Computed properties of Pd6Au2Ag (C2/m)

The starting structure is a calculated one from the Alexandria database (agm003481625).

How was it computed?
Our DFT code relaxed the cell in r2SCAN, with our DFT code's soft PAW datasets, plane waves to 500 eV, Gaussian smearing of 0.1 eV. That geometry also served for the hybrid HSE06 (our DFT code). A copy was also relaxed with PBEsol (our DFT code) and the machine-learned potential SevenNet-l3i5.

Computing times, on virtual CPUs of a shared AMD EPYC server
Method | k-points | One run
r2SCAN (our DFT code) | 9×9×4 | 1.7 min on 1 CPU
r2SCAN (VASP) | 9×9×4 | not given
PBEsol (our DFT code) | 9×9×4 | 54 s on 1 CPU
TM (VASP) | 9×9×4 | not given
r2SCAN+SOC (our DFT code) | 9×9×4 | 92 s on 4 CPUs
HSE06 (our DFT code) | 9×9×4 | 77 s on 8 CPUs
HSE12s (our DFT code) | 9×9×4 | 73 s on 8 CPUs
SevenNet-l3i5 | n/a | under 1 s on 1 CPU
One run is the wall time to compute the 9-atom cell from scratch, at fixed geometry with those k-points, plus any analysis of its bands, orbitals and charges, which differs between methods.

HSE06 tends to make a metal's bands too wide and its moments too large, so a GGA is often nearer to measurement. The density of states is a broadened average over interpolated bands, and can be 20% or more from the value at the Fermi level itself.

Where are the atoms?
The crystal is monoclinic, C2/m (No. 12), with a = 8.950 Å, b = 3.933 Å, c = 8.464 Å, β = 108.3°. Its sites are Pd 4i (0.002, 0, 0.664), 4i (0.333, 0, 0.113), 4i (0.335, 0, 0.446); Ag 2a (0, 0, 0); Au 4i (0.668, 0, 0.225).

What does the calculation predict?
Property | r2SCAN | HSE06 | PBEsol | SevenNet-l3i5
Formation energy (eV/atom) | −0.072 | n/a | −0.050 | −0.075
Volume per atom (Å³) | 15.71 | n/a | 15.27 | 16.26
Bulk modulus (GPa) | n/a | n/a | 187 | 153
Density of states at E_F (states/eV per atom) | 1.05 | 0.60 | 1.19 | n/a
Shear modulus (GPa) | n/a | n/a | 50 | 45
Debye temperature from elasticity (K) | n/a | n/a | 257 | 246
Highest phonon at Γ (cm⁻¹) | n/a | n/a | 200 | 166

It has no band gap in r2SCAN, and the states at the Fermi level are mainly Pd d. It has none in HSE06 or HSE12s either.

What is known of its stability?
At 0 K, PBEsol finds no imaginary vibration at the zone centre.